Computed properties of InAl3B2P6 (P3m1)

The starting structure is that of AlP (P6_3mc), with 1/6 of the Al replaced by In and 1/3 of the Al replaced by B in one ordered arrangement.

Method
Structure relaxed by r2SCAN in our DFT code. Also run on that structure: the hybrid HSE06 (VASP). Relaxed separately: PBEsol (our DFT code).

Computing times, on virtual CPUs of a shared AMD EPYC server
Method | k-points | One run
r2SCAN (our DFT code) | 10×10×2 | 52 s on 1 CPU
r2SCAN (GPAW) | 10×10×2 | not given
PBEsol (our DFT code) | 10×10×2 | 28 s on 1 CPU
r2SCAN+D4 (our DFT code) | 10×10×2 | 33 s on 1 CPU
HSE06 (VASP) | 5×5×1 | not given
One run is the wall time to compute the 12-atom cell from scratch, at fixed geometry with those k-points, plus any analysis of its bands, orbitals and charges, which differs between methods.

The formation energy's elemental references include orthorhombic P.

Structure
The crystal is trigonal (P3m1). Its primitive cell in POSCAR format:
InAl3B2P6
1.0
3.6825 0 0
-1.8413 3.1892 0
0 0 18.7137
B Al P In
2 3 6 1
Direct
0.6667 0.3333 0.1887
0.3333 0.6667 0.3295
0.6667 0.3333 0.4844
0.3333 0.6667 0.6582
0.6667 0.3333 0.8319
0.3333 0.6667 0.1557
0.6667 0.3333 0.2952
0.3333 0.6667 0.4357
0.6667 0.3333 0.6101
0.3333 0.6667 0.7839
0.6667 0.3333 0.9565
0.3333 0.6667 0.0203

Stability
At 0 K, r2SCAN finds no imaginary vibration at the zone centre.

Properties
Property | r2SCAN | HSE06 | PBEsol
Band gap (eV) | 0.00 | 0.32 | 0.00
Formation energy (eV/atom) | −0.292 | n/a | −0.181
Volume per atom (Å³) | 18.31 | n/a | 18.04
Bulk modulus (GPa) | n/a | n/a | 92

It has no band gap in r2SCAN.